Relaxed structures from a DFT study of Be on Si's site in SiO2 (P3221)

They can include metastable forms and reference structures, such as a clean host or a free molecule. Learned potentials proposed many of the starting structures, and made any amorphous part.

A periodic cell (BeO48Si23, charge -2), relaxed in r2SCAN:
72
Lattice="-4.9196 -8.521 0 -9.8392 0 0 0 0 -10.8317" pbc="T T T"
Si -13.418 -6.251 -10.818
Si -8.549 -6.277 -10.788
Si -10.959 -2.013 -10.82
Si -6.101 -2.006 -10.788
O -11.966 -6.01 -10.187
O -7.089 -6.007 -10.156
O -9.517 -1.768 -10.18
O -4.619 -1.776 -10.183
O -4.632 -6.714 -9.694
O -7.103 -2.521 -9.655
O -2.161 -2.51 -9.685
O -9.546 -6.785 -9.647
Si -11.043 -6.66 -8.975
Si -6.059 -6.491 -8.998
Si -3.611 -2.268 -9.021
Si -8.542 -2.227 -8.924
O -11.578 -8.023 -8.452
O -9.097 -3.703 -8.457
O -6.584 -7.887 -8.385
O -4.124 -3.643 -8.363
O -3.508 -1.143 -7.872
O -10.929 -5.477 -7.844
O -6.009 -5.368 -7.842
O -8.525 -1.222 -7.737
Si -10.001 -4.305 -7.268
Si -5.082 -4.215 -7.175
Be -7.605 0 -7.223
Si -2.583 0.001 -7.222
O -13.446 -7.298 -6.708
O -8.427 -7.375 -6.573
O -10.929 -3.151 -6.604
O -6.011 -3.042 -6.601
O -9.046 -4.876 -6.077
O -1.666 -0.633 -6.056
O -4.182 -4.819 -5.984
O -6.662 -0.498 -5.986
Si -13.463 -6.296 -5.518
Si -6.125 -1.862 -5.466
Si -8.531 -6.252 -5.421
Si -10.978 -2.029 -5.445
O -12.023 -6.004 -4.788
O -7.081 -6.012 -4.757
O -9.551 -1.809 -4.75
O -4.626 -1.739 -4.796
O -4.598 -6.756 -4.263
O -9.538 -6.746 -4.26
O -7.045 -2.514 -4.254
O -2.168 -2.514 -4.287
Si -11.019 -6.516 -3.655
Si -3.627 -2.243 -3.655
Si -6.039 -6.508 -3.623
Si -8.498 -2.271 -3.626
O -6.572 -7.88 -2.953
O -4.134 -3.605 -2.955
O -11.5 -7.884 -2.95
O -9.01 -3.649 -2.947
O -10.922 -5.389 -2.484
O -8.456 -1.137 -2.464
O -3.521 -1.121 -2.483
O -5.983 -5.391 -2.449
Si -7.509 -8.52 -1.805
Si -9.975 -4.274 -1.812
Si -5.054 -4.245 -1.799
Si -7.522 0.001 -1.806
O -13.375 -7.381 -1.151
O -10.905 -3.126 -1.165
O -8.441 -7.395 -1.131
O -6.002 -3.129 -1.13
O -9.061 -4.915 -0.652
O -4.094 -4.872 -0.661
O -6.587 -0.638 -0.658
O -1.657 -0.64 -0.654

A periodic cell (BeO48Si23, atomic moments summing to 1.7 μB), relaxed in r2SCAN:
72
Lattice="-4.9196 -8.521 0 -9.8392 0 0 0 0 -10.8317" pbc="T T T"
Si -8.548 -6.269 -10.819
Si -10.977 -1.981 -10.816
O -11.997 -5.975 -10.215
O -7.089 -6.027 -10.181
O -4.608 -1.765 -10.2
O -9.515 -1.746 -10.163
O -9.571 -6.76 -9.66
O -4.625 -6.759 -9.698
O -7.061 -2.524 -9.674
O -2.144 -2.489 -9.66
Si -11.028 -6.466 -9.019
Si -6.072 -6.537 -9.031
Si -8.506 -2.272 -9.004
Si -3.611 -2.265 -9.029
O -6.608 -7.922 -8.403
O -9.029 -3.663 -8.377
O -4.135 -3.656 -8.404
O -11.627 -7.771 -8.283
O -5.989 -5.434 -7.853
O -10.942 -5.342 -7.866
O -3.555 -1.155 -7.853
O -8.488 -1.172 -7.816
Si -7.542 -8.519 -7.225
Si -5.061 -4.274 -7.232
Si -9.982 -4.234 -7.204
Be -7.579 -0.043 -7.199
O -13.388 -7.35 -6.651
O -8.476 -7.363 -6.599
O -6.009 -3.159 -6.575
O -10.918 -3.081 -6.583
O -4.092 -4.849 -6.066
O -9.063 -4.865 -6.034
O -6.71 -0.686 -6.032
O -1.689 -0.594 -6.045
Si -8.532 -6.259 -5.421
Si -13.411 -6.233 -5.441
Si -6.098 -2.036 -5.415
Si -1.152 -1.975 -5.409
O -11.968 -6.013 -4.776
O -7.06 -6.037 -4.797
O -4.633 -1.763 -4.786
O -9.542 -1.756 -4.748
O -4.595 -6.8 -4.321
O -2.16 -2.491 -4.255
O -9.516 -6.769 -4.244
O -7.08 -2.561 -4.239
Si -10.975 -6.529 -3.603
Si -6.054 -6.547 -3.644
Si -8.53 -2.276 -3.602
Si -3.62 -2.251 -3.622
O -11.502 -7.909 -2.963
O -6.584 -7.917 -2.982
O -9.05 -3.661 -2.959
O -4.139 -3.641 -2.993
O -5.966 -5.432 -2.478
O -10.92 -5.411 -2.436
O -8.456 -1.158 -2.434
O -3.546 -1.142 -2.447
Si -7.524 -8.52 -1.807
Si -9.989 -4.263 -1.793
Si -5.068 -4.26 -1.826
Si -7.526 -0.002 -1.803
O -13.379 -7.363 -1.183
O -8.464 -7.374 -1.166
O -10.901 -3.096 -1.153
O -6.008 -3.116 -1.188
O -4.135 -4.859 -0.653
O -9.066 -4.881 -0.62
O -6.601 -0.616 -0.626
O -1.668 -0.603 -0.635
Si -3.616 -6.246 -0.015
Si -6.07 -2.01 -0.007

A periodic cell (BeO48Si23, charge +2, atomic moments summing to 1.7 μB), relaxed in r2SCAN:
72
Lattice="-4.9196 -8.521 0 -9.8392 0 0 0 0 -10.8317" pbc="T T T"
Si -3.72 -6.286 -10.807
Si -8.469 -6.157 -10.82
Si -1.24 -1.989 -10.79
O -9.515 -2.038 -10.351
O -4.621 -1.809 -10.238
O -12.16 -6.005 -10.093
O -7.024 -2.861 -10.098
O -7.123 -5.812 -10.025
O -9.643 -6.58 -9.875
Si -8.553 -3.25 -9.931
O -4.779 -6.826 -9.731
O -2.168 -2.314 -9.516
Si -11.041 -6.519 -9.048
Si -3.696 -2.224 -8.991
Si -6.111 -6.475 -8.923
O -8.933 -3.863 -8.522
O -11.226 -7.95 -8.42
O -6.814 -7.815 -8.358
O -4.132 -3.611 -8.322
O -8.903 -0.21 -8.013
O -10.945 -5.381 -7.891
O -3.853 -1.033 -7.865
O -5.83 -5.478 -7.689
Si -9.944 -4.278 -7.304
O -8.737 -1.2 -7.298
Be -10.633 -8.513 -7.213
Si -7.706 -8.499 -7.216
Si -5.011 -4.217 -7.103
O -10.79 -3.046 -6.696
O -8.758 -7.445 -6.547
O -6.019 -3.124 -6.508
O -9.038 -4.869 -6.098
O -1.866 -0.661 -6.097
O -6.313 -0.539 -6.001
O -3.979 -4.628 -5.903
Si -1.188 -1.999 -5.497
Si -8.603 -6.255 -5.423
Si -6.125 -1.968 -5.367
O -7.078 -6.163 -4.896
O -9.692 -1.625 -4.701
Si -3.622 -5.23 -4.483
O -4.724 -1.897 -4.543
O -2.196 -2.632 -4.375
O -11.932 -5.607 -4.298
O -7.244 -2.474 -4.317
O -9.532 -6.667 -4.176
O -4.584 -6.448 -4.081
Si -6.145 -6.493 -3.627
Si -3.552 -2.307 -3.592
Si -8.646 -2.177 -3.614
Si -10.905 -6.477 -3.383
O -3.99 -3.987 -3.195
O -11.529 -7.883 -2.951
O -6.535 -7.915 -2.988
O -9.21 -3.546 -2.916
O -6.225 -5.303 -2.5
O -3.387 -1.245 -2.386
O -8.504 -1.119 -2.409
O -10.624 -5.594 -2.035
Si -5.107 -4.319 -1.894
Si -12.481 -8.496 -1.794
Si -7.452 -8.495 -1.792
Si -10.033 -4.152 -1.692
O -5.721 -2.888 -1.54
O -13.417 -7.343 -1.181
O -8.291 -7.215 -1.194
O -11.162 -3.179 -1.086
O -4.27 -4.913 -0.674
O -6.621 -0.596 -0.632
O -1.627 -0.565 -0.593
O -8.912 -4.482 -0.394
Si -5.998 -2.001 -0.194

A periodic cell (BeO48Si23, charge +4), relaxed in r2SCAN:
72
Lattice="-4.9196 -8.521 0 -9.8392 0 0 0 0 -10.8317" pbc="T T T"
Si -8.472 -6.189 -10.823
Si -1.288 -2.004 -10.794
O -9.579 -2.06 -10.3
O -12.159 -6.079 -10.197
O -4.729 -1.734 -10.22
O -7.113 -5.846 -10.051
O -7.079 -2.873 -10.1
Si -8.603 -3.27 -9.923
O -9.6 -6.683 -9.794
O -4.73 -6.817 -9.682
O -2.248 -2.291 -9.52
Si -11.034 -6.411 -9.141
Si -3.775 -2.215 -9.033
Si -6.104 -6.481 -8.941
O -8.944 -3.902 -8.507
O -11.161 -7.953 -8.384
O -6.804 -7.831 -8.374
O -4.224 -3.574 -8.331
O -11.027 -5.363 -7.937
O -3.914 -0.987 -7.86
O -5.857 -5.512 -7.68
O -12.52 -8.037 -7.591
Si -9.986 -4.283 -7.315
Be -5.153 -0.013 -7.203
Si -2.715 0.001 -7.222
Si -5.039 -4.253 -7.115
O -7.549 -0.701 -7.112
O -10.811 -3.036 -6.733
O -8.845 -7.557 -6.557
O -6.091 -3.195 -6.479
O -9.141 -4.959 -6.118
O -1.842 -0.668 -6.09
O -6.296 -0.61 -6.127
O -3.979 -4.603 -5.931
Si -1.188 -2.03 -5.496
Si -8.703 -6.312 -5.398
Si -6.126 -2.114 -5.308
O -7.178 -6.24 -4.91
O -9.648 -1.704 -4.758
O -4.703 -1.776 -4.652
Si -3.678 -5.215 -4.496
O -2.22 -2.624 -4.385
O -11.996 -5.589 -4.263
O -9.665 -6.779 -4.213
O -7.237 -2.452 -4.24
O -4.66 -6.427 -4.139
Si -6.204 -6.506 -3.64
Si -3.58 -2.282 -3.618
Si -8.696 -2.23 -3.575
Si -11.001 -6.512 -3.364
O -4.094 -3.933 -3.255
O -11.658 -7.918 -2.978
O -6.563 -7.929 -2.992
O -9.244 -3.614 -2.91
O -6.288 -5.294 -2.534
O -8.611 -1.172 -2.377
O -3.447 -1.238 -2.407
O -10.661 -5.655 -2.017
Si -5.179 -4.303 -1.919
Si -12.597 -8.52 -1.8
Si -7.486 -8.507 -1.801
Si -10.085 -4.203 -1.682
O -5.78 -2.872 -1.547
O -13.545 -7.358 -1.226
O -8.339 -7.234 -1.201
O -11.199 -3.215 -1.071
O -4.315 -4.906 -0.71
O -6.732 -0.585 -0.62
O -1.669 -0.585 -0.603
O -8.983 -4.539 -0.353
Si -6.084 -1.99 -0.21
Si -3.779 -6.291 -0.035

A periodic cell (BeO48Si23, charge -1, atomic moments summing to 0.8 μB), relaxed in r2SCAN:
72
Lattice="-4.9196 -8.521 0 -9.8392 0 0 0 0 -10.8317" pbc="T T T"
Si -13.437 -6.257 -10.825
Si -8.55 -6.276 -10.802
Si -10.968 -1.994 -10.82
Si -6.088 -2.01 -10.808
O -11.986 -6.038 -10.168
O -7.093 -6.011 -10.167
O -4.615 -1.776 -10.189
O -9.522 -1.743 -10.17
O -4.637 -6.731 -9.69
O -7.09 -2.512 -9.659
O -2.152 -2.503 -9.675
O -9.541 -6.792 -9.644
Si -11.017 -6.607 -8.982
Si -6.073 -6.505 -9.01
Si -3.609 -2.269 -9.025
Si -8.533 -2.236 -8.961
O -11.559 -7.992 -8.41
O -6.595 -7.896 -8.387
O -9.075 -3.678 -8.421
O -4.12 -3.652 -8.379
O -3.531 -1.146 -7.866
O -10.916 -5.455 -7.838
O -6.009 -5.385 -7.848
O -8.498 -1.192 -7.768
Be -12.508 -8.519 -7.222
Si -9.992 -4.283 -7.239
Si -5.071 -4.238 -7.2
Si -2.6 0.001 -7.221
O -13.415 -7.321 -6.683
O -8.451 -7.373 -6.578
O -10.931 -3.135 -6.596
O -5.998 -3.065 -6.607
O -9.044 -4.869 -6.059
O -1.678 -0.624 -6.054
O -4.159 -4.84 -6.014
O -6.648 -0.534 -6.032
Si -13.452 -6.285 -5.484
Si -6.099 -1.917 -5.461
Si -8.529 -6.253 -5.416
Si -10.993 -2.016 -5.433
O -12.009 -6.013 -4.784
O -7.071 -6.019 -4.767
O -9.555 -1.794 -4.755
O -4.623 -1.73 -4.798
O -4.601 -6.781 -4.275
O -9.533 -6.748 -4.253
O -7.066 -2.487 -4.275
O -2.173 -2.51 -4.275
Si -11.007 -6.512 -3.634
Si -6.046 -6.527 -3.624
Si -8.517 -2.264 -3.619
Si -3.63 -2.243 -3.64
O -11.502 -7.889 -2.956
O -6.585 -7.898 -2.964
O -4.153 -3.614 -2.974
O -9.009 -3.651 -2.949
O -10.927 -5.382 -2.471
O -8.458 -1.137 -2.458
O -3.54 -1.129 -2.467
O -5.975 -5.414 -2.449
Si -7.524 -8.519 -1.805
Si -9.978 -4.263 -1.807
Si -5.057 -4.257 -1.804
Si -7.521 0.001 -1.806
O -13.377 -7.38 -1.157
O -10.896 -3.104 -1.165
O -8.459 -7.386 -1.147
O -6.008 -3.136 -1.143
O -4.093 -4.869 -0.658
O -6.589 -0.633 -0.65
O -9.078 -4.905 -0.632
O -1.671 -0.622 -0.644

A periodic cell (BeO48Si23, charge +1, atomic moments summing to 2.6 μB), relaxed in r2SCAN:
72
Lattice="-4.9196 -8.521 0 -9.8392 0 0 0 0 -10.8317" pbc="T T T"
Si -8.549 -6.274 -10.822
Si -1.157 -1.98 -10.823
O -12.021 -6.027 -10.18
O -7.095 -6.03 -10.176
O -4.593 -1.752 -10.204
O -9.518 -1.746 -10.177
O -9.562 -6.782 -9.655
O -4.631 -6.79 -9.694
O -7.041 -2.532 -9.695
O -2.135 -2.488 -9.645
Si -8.492 -2.294 -9.06
Si -6.083 -6.558 -9.035
Si -11.002 -6.468 -9.015
Si -3.607 -2.259 -9.025
O -6.609 -7.943 -8.403
O -4.144 -3.655 -8.416
O -9 -3.647 -8.355
O -11.622 -7.789 -8.275
O -5.979 -5.46 -7.851
O -10.922 -5.339 -7.87
O -8.44 -1.144 -7.89
O -3.563 -1.163 -7.837
Si -5.055 -4.292 -7.252
Si -7.55 -8.519 -7.22
Si -9.972 -4.222 -7.191
Be -7.603 -0.001 -7.21
O -13.381 -7.381 -6.553
O -8.481 -7.351 -6.607
O -6.011 -3.174 -6.58
O -10.9 -3.053 -6.598
O -6.684 -0.719 -6.15
O -4.086 -4.866 -6.083
O -9.069 -4.86 -6.022
O -1.694 -0.576 -6.033
Si -8.529 -6.257 -5.418
Si -13.419 -6.222 -5.387
Si -6.077 -2.054 -5.426
Si -1.161 -1.962 -5.407
O -11.964 -5.996 -4.757
O -7.058 -6.028 -4.796
O -4.634 -1.755 -4.787
O -9.546 -1.736 -4.753
O -4.603 -6.777 -4.269
O -7.097 -2.495 -4.261
O -2.166 -2.498 -4.264
O -9.515 -6.768 -4.242
Si -10.967 -6.526 -3.59
Si -6.081 -6.541 -3.62
Si -8.555 -2.263 -3.594
Si -3.621 -2.259 -3.62
O -11.509 -7.921 -2.987
O -6.601 -7.92 -2.979
O -9.055 -3.655 -2.96
O -4.14 -3.656 -3.004
O -5.984 -5.423 -2.459
O -10.921 -5.419 -2.416
O -8.456 -1.155 -2.425
O -3.554 -1.153 -2.443
Si -12.441 -8.52 -1.806
Si -9.987 -4.264 -1.787
Si -5.064 -4.259 -1.825
Si -2.62 -0.002 -1.806
O -13.375 -7.361 -1.19
O -8.479 -7.377 -1.168
O -10.906 -3.099 -1.151
O -5.995 -3.095 -1.206
O -9.073 -4.878 -0.605
O -4.142 -4.864 -0.643
O -6.592 -0.599 -0.624
O -1.679 -0.602 -0.633
Si -3.639 -6.259 -0.017
Si -6.044 -1.994 -0.026

A periodic cell (BeO48Si23, charge +3, atomic moments summing to 0.8 μB), relaxed in r2SCAN:
72
Lattice="-4.9196 -8.521 0 -9.8392 0 0 0 0 -10.8317" pbc="T T T"
Si -8.483 -6.187 -10.823
Si -1.268 -1.991 -10.793
O -9.552 -2.041 -10.319
O -4.674 -1.788 -10.246
O -12.186 -6.09 -10.114
O -7.057 -2.878 -10.116
O -7.126 -5.848 -10.046
Si -8.588 -3.268 -9.953
O -9.636 -6.612 -9.836
O -4.773 -6.873 -9.718
O -2.213 -2.288 -9.514
Si -11.051 -6.497 -9.06
Si -3.744 -2.215 -9.015
Si -6.114 -6.488 -8.941
O -8.929 -3.874 -8.53
O -11.138 -7.94 -8.349
O -6.802 -7.83 -8.345
O -4.168 -3.587 -8.319
O -13.197 -8.405 -7.865
O -11.002 -5.335 -7.936
O -3.907 -0.999 -7.869
O -5.828 -5.501 -7.703
Si -9.964 -4.274 -7.325
Be -10.278 -8.514 -7.22
Si -7.687 -8.514 -7.216
Si -5.029 -4.234 -7.113
O -8.253 -0.64 -6.945
O -10.757 -3.004 -6.729
O -8.832 -7.513 -6.564
O -6.068 -3.172 -6.502
O -9.1 -4.923 -6.122
O -1.88 -0.673 -6.087
O -6.243 -0.574 -6.101
O -3.994 -4.623 -5.906
Si -1.194 -2.014 -5.49
Si -8.671 -6.292 -5.422
Si -6.122 -2.012 -5.376
O -7.138 -6.22 -4.928
O -9.685 -1.634 -4.722
O -4.71 -1.87 -4.602
Si -3.666 -5.233 -4.482
O -2.204 -2.649 -4.38
O -11.977 -5.617 -4.297
O -7.255 -2.422 -4.323
O -9.597 -6.717 -4.189
O -4.636 -6.455 -4.12
Si -6.192 -6.508 -3.649
Si -3.564 -2.308 -3.609
Si -8.669 -2.191 -3.603
Si -10.957 -6.49 -3.376
O -4.037 -3.977 -3.22
O -11.581 -7.904 -2.965
O -6.57 -7.925 -2.999
O -9.225 -3.575 -2.931
O -6.274 -5.306 -2.534
O -3.42 -1.257 -2.397
O -8.548 -1.152 -2.388
O -10.651 -5.605 -2.036
Si -5.15 -4.339 -1.911
Si -12.527 -8.513 -1.801
Si -7.479 -8.508 -1.801
Si -10.06 -4.16 -1.698
O -5.747 -2.899 -1.557
O -13.476 -7.358 -1.219
O -8.336 -7.237 -1.203
O -11.183 -3.186 -1.083
O -4.314 -4.934 -0.683
O -6.668 -0.599 -0.629
O -1.651 -0.571 -0.603
O -8.947 -4.515 -0.385
Si -6.04 -2.012 -0.217
Si -3.758 -6.316 -0.006

A periodic cell (BeO108Si53, charge -2), relaxed in r2SCAN:
162
Lattice="7.3794 -4.2605 -10.8317 0 8.521 -10.8317 7.3794 4.2605 10.8317" pbc="T T T"
O 8.677 5.481 -17.533
O 5.666 3.636 -16.877
Si 6.232 2.257 -16.265
O 7.659 2.48 -15.578
O 7.691 6.03 -15.082
Si 8.709 1.992 -14.459
Si 6.242 6.26 -14.458
Si 11.102 6.262 -14.475
O 8.17 0.612 -13.8
O 5.692 4.887 -13.802
O 10.617 4.891 -13.776
O 8.749 3.102 -13.273
O 6.27 7.38 -13.285
O 11.196 7.38 -13.292
Si 7.239 -0.001 -12.636
Si 4.758 4.276 -12.636
Si 9.673 4.257 -12.641
O 6.29 1.139 -11.992
O 3.818 5.403 -11.983
O 8.727 5.39 -11.985
O 8.169 -0.613 -11.473
O 5.699 3.644 -11.48
O 10.601 3.644 -11.461
O 3.235 7.89 -11.496
O 8.135 7.897 -11.468
O 13.07 7.893 -11.472
Si 6.216 2.263 -10.833
Si 11.128 2.26 -10.827
Si 3.722 6.519 -10.799
Si 8.658 6.514 -10.829
O 7.672 2.495 -10.181
O 5.207 6.745 -10.198
O 10.119 6.757 -10.189
O 7.659 -2.484 -9.697
O 5.205 1.776 -9.671
O 10.13 1.763 -9.656
O 2.725 5.994 -9.665
O 7.661 6.012 -9.663
O 12.586 6.02 -9.672
Si 6.234 -2.26 -9.008
Si 3.752 2.02 -9.013
Si 8.669 1.987 -9.014
Si 6.194 6.254 -9.024
Si 11.133 6.261 -9.03
Si 1.291 6.306 -8.937
O 3.181 9.025 -8.452
O 8.147 0.612 -8.366
O 5.687 4.868 -8.379
O 10.603 4.88 -8.384
O 8.151 9.135 -8.384
O 13.048 9.143 -8.394
O 8.734 3.118 -7.858
O 6.293 7.366 -7.861
O 11.193 7.379 -7.865
O 6.274 -1.134 -7.85
O 3.815 3.13 -7.846
O 1.297 7.3 -7.742
Si 7.219 -0.006 -7.185
Si 4.727 4.304 -7.198
Si 9.674 4.259 -7.218
Be 2.228 8.521 -7.222
Si 7.205 8.52 -7.221
Si 12.139 8.52 -7.221
O 11.196 1.13 -6.595
O 6.264 1.171 -6.606
O 3.812 5.45 -6.578
O 8.743 5.401 -6.567
O 13.652 5.394 -6.593
O 6.294 9.676 -6.581
O 11.193 9.661 -6.577
O 3.223 -0.622 -6.058
O 0.766 3.646 -6.077
O 10.612 3.631 -6.062
O 8.149 7.906 -6.057
O 8.112 -0.562 -5.975
O 5.675 3.663 -6.047
O 3.179 8.016 -5.989
Si 8.67 -2.047 -5.506
Si 3.7 6.652 -5.46
Si 3.754 -2.003 -5.412
Si 11.132 2.24 -5.428
Si 1.289 2.273 -5.429
Si 6.202 2.274 -5.428
Si 8.661 6.524 -5.405
O 5.207 -1.76 -4.772
O 10.105 -1.735 -4.778
O 2.749 2.497 -4.785
O 7.662 2.503 -4.778
O 12.583 2.485 -4.77
O 5.205 6.758 -4.798
O 10.122 6.762 -4.766
O 5.208 1.761 -4.258
O 10.124 1.756 -4.26
O 12.587 6.01 -4.275
O 10.12 10.283 -4.253
O 2.782 6 -4.249
O 7.662 6.023 -4.242
O 5.208 10.296 -4.243
Si 3.748 1.998 -3.616
Si 8.666 1.995 -3.617
Si 13.595 1.997 -3.608
Si 6.178 6.264 -3.634
Si 11.144 6.263 -3.616
Si 8.659 10.526 -3.613
O 3.223 0.614 -2.982
O 13.08 0.615 -2.962
O 5.687 4.878 -2.964
O 10.617 4.884 -2.963
O 8.138 9.142 -2.973
O 8.143 0.63 -2.949
O 3.813 3.115 -2.451
O 8.747 3.123 -2.46
O 6.265 7.376 -2.454
O 11.212 7.381 -2.451
O 8.727 11.651 -2.457
O 13.67 3.12 -2.449
Si 2.294 0.002 -1.802
Si 7.197 0.001 -1.799
Si 12.138 -0.016 -1.806
Si 4.749 4.259 -1.805
Si 9.679 4.26 -1.804
Si 7.198 8.519 -1.811
O 6.265 1.145 -1.157
O 11.214 1.141 -1.161
O 1.371 1.16 -1.172
O 3.812 5.404 -1.159
O 6.271 9.662 -1.159
O 8.747 5.398 -1.149
O 8.14 7.89 -0.659
O 5.685 3.641 -0.644
O 10.615 3.636 -0.644
Si 1.329 2.266 0.016
Si 6.178 2.255 0.025
Si 11.144 2.257 0.007
Si 8.665 6.525 0.009
Si 6.242 10.782 0.015
O 2.782 2.519 0.639
O 7.662 2.496 0.632
O 5.208 6.758 0.646
O 7.691 11.011 0.64
O 12.587 2.508 0.667
O 10.124 6.764 0.651
O 5.205 1.761 1.19
O 10.122 1.755 1.155
O 7.663 6.016 1.17
Si 8.662 1.995 1.795
Si 6.201 6.246 1.818
Si 3.7 1.868 1.85
O 5.675 4.857 2.437
O 8.113 9.082 2.364
O 10.614 4.888 2.452
O 3.811 3.072 2.967
O 8.743 3.119 2.955
O 6.261 7.351 2.994
Si 4.727 4.216 3.588
Si 9.674 4.261 3.607
Si 7.218 8.526 3.574
O 8.734 5.402 4.248
O 5.686 3.651 4.769
Si 6.195 2.265 5.414
O 7.662 2.507 6.052
O 7.671 6.025 6.571

A periodic cell (BeO108Si53, atomic moments summing to 1.7 μB), relaxed in r2SCAN:
162
Lattice="7.3794 -4.2605 -10.8317 0 8.521 -10.8317 7.3794 4.2605 10.8317" pbc="T T T"
O 8.744 5.477 -17.509
O 5.698 3.651 -16.885
Si 6.23 2.266 -16.255
O 7.68 2.494 -15.595
O 7.698 6.009 -15.171
Si 6.249 6.246 -14.486
Si 8.677 1.968 -14.439
Si 11.155 6.265 -14.447
O 8.116 0.598 -13.805
O 5.73 4.867 -13.831
O 10.617 4.878 -13.825
O 8.776 3.094 -13.282
O 6.345 7.351 -13.315
O 11.224 7.366 -13.263
Si 4.784 4.272 -12.659
Si 9.695 4.255 -12.651
Si 7.188 -0.001 -12.633
O 6.265 1.162 -12.008
O 3.855 5.429 -12.026
O 8.754 5.398 -12.007
O 8.12 -0.601 -11.463
O 5.704 3.661 -11.478
O 10.639 3.655 -11.483
O 3.231 7.909 -11.454
O 8.165 7.895 -11.468
O 13.101 7.914 -11.454
Si 8.67 -1.98 -10.838
Si 6.227 2.276 -10.839
Si 3.781 6.526 -10.839
Si 8.692 6.51 -10.834
Si 13.623 6.537 -10.8
O 7.693 2.518 -10.211
O 10.154 6.748 -10.198
O 5.239 6.762 -10.197
O 7.669 -2.504 -9.685
O 5.24 1.755 -9.67
O 10.151 1.785 -9.663
O 2.794 6.001 -9.666
O 7.692 6.009 -9.666
O 12.614 6.024 -9.651
Si 6.226 -2.262 -9.016
Si 3.773 1.976 -9.042
Si 8.685 2.015 -9.036
Si 1.349 6.221 -8.994
Si 6.231 6.251 -9.026
Si 11.146 6.255 -9.021
O 8.145 0.63 -8.414
O 5.702 4.864 -8.397
O 10.618 4.873 -8.382
O 8.16 9.121 -8.386
O 13.078 9.133 -8.383
O 3.103 9.285 -8.299
O 3.847 3.076 -7.864
O 8.746 3.119 -7.856
O 6.288 7.365 -7.858
O 11.205 7.371 -7.855
O 6.311 -1.152 -7.844
O 1.377 7.329 -7.791
Si 7.237 0.015 -7.228
Si 4.782 4.224 -7.231
Si 9.675 4.271 -7.214
Be 2.249 8.527 -7.225
Si 7.215 8.521 -7.221
Si 12.14 8.521 -7.22
O 6.29 1.143 -6.579
O 11.238 1.199 -6.583
O 3.82 5.326 -6.574
O 8.731 5.418 -6.587
O 13.691 5.42 -6.599
O 6.287 9.677 -6.591
O 11.202 9.669 -6.586
O 3.233 -0.612 -6.067
O 8.207 -0.545 -6.059
O 5.73 3.637 -6.064
O 3.073 7.75 -6.132
O 0.774 3.637 -6.036
O 10.606 3.676 -6.034
O 8.146 7.917 -6.047
Si 8.722 -1.956 -5.466
Si 3.763 -1.992 -5.424
Si 1.304 2.249 -5.411
Si 6.24 2.257 -5.411
Si 11.154 2.296 -5.404
Si 3.707 6.448 -5.423
Si 8.662 6.53 -5.414
O 5.229 -1.758 -4.793
O 10.167 -1.741 -4.787
O 2.77 2.476 -4.782
O 7.701 2.494 -4.775
O 12.617 2.524 -4.769
O 5.157 6.764 -4.774
O 10.12 6.759 -4.769
O 7.641 6.036 -4.263
O 12.592 6.009 -4.277
O 5.236 10.287 -4.253
O 5.237 1.766 -4.243
O 10.164 1.778 -4.235
O 2.75 5.914 -4.231
O 10.149 10.293 -4.249
Si 3.772 1.991 -3.61
Si 8.698 2.004 -3.602
Si 13.604 1.993 -3.603
Si 6.184 6.281 -3.616
Si 11.142 6.259 -3.622
Si 8.686 10.533 -3.617
O 3.256 0.607 -2.963
O 8.177 0.626 -2.951
O 13.08 0.605 -2.973
O 5.689 4.894 -2.957
O 10.624 4.878 -2.971
O 8.157 9.148 -2.983
O 3.818 3.118 -2.455
O 6.267 7.411 -2.459
O 11.225 7.386 -2.464
O 8.747 3.123 -2.439
O 13.642 3.097 -2.425
O 8.749 11.644 -2.442
Si 2.308 0.006 -1.799
Si 7.235 -0.011 -1.805
Si 12.157 -0.004 -1.794
Si 4.752 4.258 -1.803
Si 9.688 4.267 -1.805
Si 7.23 8.534 -1.813
O 6.261 1.1 -1.153
O 11.226 1.146 -1.155
O 1.378 1.163 -1.173
O 3.825 5.405 -1.158
O 8.751 5.416 -1.174
O 6.33 9.69 -1.14
O 8.174 7.913 -0.658
O 5.675 3.613 -0.643
O 10.622 3.651 -0.64
Si 6.181 2.227 0.008
Si 11.14 2.268 0.007
Si 3.774 6.532 -0.002
Si 8.702 6.535 -0.011
O 2.745 2.571 0.617
O 5.24 6.761 0.632
O 10.168 6.761 0.619
O 7.637 2.473 0.652
O 12.586 2.516 0.671
O 7.7 11.031 0.712
O 10.117 1.76 1.149
O 5.162 1.739 1.171
O 7.708 6.047 1.165
Si 8.663 1.988 1.801
Si 3.711 2.066 1.814
Si 6.246 6.275 1.8
O 10.606 4.856 2.419
O 5.747 4.895 2.456
O 8.216 9.083 2.452
O 3.814 3.223 2.93
O 8.732 3.109 2.965
O 6.293 7.395 2.964
Si 4.782 4.306 3.609
Si 9.673 4.255 3.596
Si 7.241 8.517 3.618
O 8.743 5.404 4.241
O 5.691 3.654 4.775
Si 6.227 2.272 5.407
O 7.689 2.514 6.045
O 7.688 6.012 6.594
